Relaxed structures: CrFeSb4

Films of CrFeSb4 with (110) faces were cut to different thicknesses. Each has the bulk's composition, and bare surfaces. Indices refer to the conventional cell of the ordered crystal (P2/m). The in-plane lattice was held at the bulk's, and all atoms relaxed.

CrFeSb4 (P2/m), spin-polarized, relaxed in r2SCAN:
{"group": "P2/m", "cell": {"a": 5.898, "b": 3.337, "c": 6.751, "beta": 90.38}, "sites": [["Cr", "1a", 0, 0, 0], ["Fe", "1h", 0.5, 0.5, 0.5], ["Sb", "2m", 0.1981, 0, 0.3708], ["Sb", "2n", 0.3284, 0.5, 0.8484]]}

CrFeSb4 (P2/m), spin-polarized, relaxed in PBEsol:
{"group": "P2/m", "cell": {"a": 5.903, "b": 3.136, "c": 6.602, "beta": 90.14}, "sites": [["Cr", "1a", 0, 0, 0], ["Fe", "1h", 0.5, 0.5, 0.5], ["Sb", "2m", 0.1953, 0, 0.3637], ["Sb", "2n", 0.3214, 0.5, 0.8472]]}

The (110) surface of CrFeSb4 (P2/m), 5.5 Å film, spin-polarized, relaxed in r2SCAN:
12
Lattice="6.7504 -0.012 0 -0.027 6.7743 0 0 0 16.8512" pbc="T T F"
Sb 4.058 3.804 6.628
Sb 5.325 0.421 6.989
Sb 0.69 2.49 7.015
Fe 3.03 1.528 7.369
Sb 2.091 5.827 7.39
Cr 6.401 4.811 7.543
Cr 0.303 4.25 9.309
Fe 3.701 0.759 9.483
Sb 4.613 3.234 9.461
Sb 6.014 6.572 9.836
Sb 1.406 1.867 9.863
Sb 2.647 5.258 10.223

The (110) surface of CrFeSb4 (P2/m), 5.5 Å film, spin-polarized, relaxed in PBEsol:
12
Lattice="6.6012 0.0002 0 -0.0144 6.6846 0 0 0 16.8512" pbc="T T F"
Sb 4.199 3.818 6.674
Sb 5.437 0.468 6.836
Sb 0.938 2.48 7.129
Sb 2.273 5.906 7.343
Fe 3.254 1.576 7.423
Cr 6.49 4.806 7.576
Cr 0.082 4.148 9.275
Fe 3.333 0.693 9.428
Sb 4.299 3.048 9.508
Sb 5.635 6.473 9.723
Sb 1.15 1.801 10.015
Sb 2.373 5.136 10.177

The (110) surface of CrFeSb4 (P2/m), 8.3 Å film, spin-polarized, relaxed in r2SCAN:
18
Lattice="6.7504 -0.012 0 -0.027 6.7743 0 0 0 19.6208" pbc="T T F"
Sb 4.258 4.16 6.281
Sb 5.693 0.855 6.419
Cr 6.713 5.194 6.916
Fe 3.37 1.88 7.154
Sb 0.891 2.739 7.298
Sb 2.524 6.209 7.339
Sb 5.723 6.299 9.238
Sb 4.269 2.786 9.382
Fe 3.367 0.398 9.81
Cr 6.729 3.779 9.81
Sb 2.438 4.784 10.239
Sb 0.984 1.272 10.382
Sb 4.183 1.361 12.282
Sb 5.815 4.832 12.323
Fe 3.337 5.691 12.466
Cr -0.006 2.376 12.705
Sb 1.014 6.715 13.201
Sb 2.449 3.41 13.34

The (110) surface of CrFeSb4 (P2/m), 8.3 Å film, spin-polarized, relaxed in PBEsol:
18
Lattice="6.6012 0.0002 0 -0.0144 6.6846 0 0 0 19.6208" pbc="T T F"
Sb 5.583 0.899 6.618
Sb 4.255 4.148 6.584
Cr -0.006 5.214 7.125
Fe 3.411 1.907 7.248
Sb 1.037 2.805 7.333
Sb 2.447 6.306 7.401
Sb 4.207 2.707 9.41
Sb 5.543 6.17 9.382
Fe 3.293 0.399 9.81
Cr 6.587 3.741 9.81
Sb 1.029 1.312 10.238
Sb 2.365 4.775 10.211
Sb 4.125 1.175 12.22
Sb 5.535 4.676 12.288
Fe 3.161 5.575 12.373
Cr 6.578 2.268 12.496
Sb 2.317 3.334 13.037
Sb 0.989 6.582 13.003

The (110) surface of CrFeSb4 (P2/m), 11.1 Å film, spin-polarized, relaxed in r2SCAN:
24
Lattice="6.7504 -0.012 0 -0.027 6.7743 0 0 0 22.3903" pbc="T T F"
Sb 5.666 0.949 6.246
Sb 4.234 4.266 6.176
Cr 6.694 5.292 6.853
Fe 3.371 1.97 7.057
Sb 0.872 2.79 7.175
Sb 2.509 6.303 7.284
Sb 5.702 6.351 9.173
Sb 4.24 2.88 9.274
Fe 3.336 0.457 9.722
Cr 0 3.843 9.663
Sb 0.937 1.349 10.285
Sb 2.444 4.867 10.294
Sb 4.266 1.212 12.096
Sb 5.773 4.73 12.106
Cr 6.71 2.236 12.727
Fe 3.373 5.622 12.669
Sb 2.47 3.199 13.116
Sb 0.981 6.502 13.217
Sb 4.173 6.549 15.106
Sb 5.838 3.288 15.215
Fe 3.339 4.108 15.334
Cr 0.016 0.786 15.537
Sb 1.044 5.13 16.145
Sb 2.476 1.812 16.214

The (110) surface of CrFeSb4 (P2/m), 11.1 Å film, spin-polarized, relaxed in PBEsol:
24
Lattice="6.6012 0.0002 0 -0.0144 6.6846 0 0 0 22.3903" pbc="T T F"
Sb 5.584 0.867 6.588
Sb 4.26 4.122 6.596
Cr -0.001 5.187 7.126
Fe 3.406 1.874 7.273
Sb 1.031 2.778 7.359
Sb 2.435 6.271 7.442
Sb 4.191 2.759 9.404
Sb 5.549 6.164 9.352
Fe 3.284 0.399 9.808
Cr 0.003 3.741 9.789
Sb 0.995 1.342 10.263
Sb 2.361 4.821 10.311
Sb 4.211 1.189 12.08
Sb 5.577 4.668 12.128
Cr 6.569 2.269 12.601
Fe 3.288 5.611 12.583
Sb 2.381 3.251 12.987
Sb 1.009 6.531 13.039
Sb 4.123 6.424 14.948
Sb 5.542 3.232 15.031
Fe 3.167 4.136 15.117
Cr 6.573 0.822 15.264
Sb 2.312 1.888 15.794
Sb 0.988 5.143 15.802
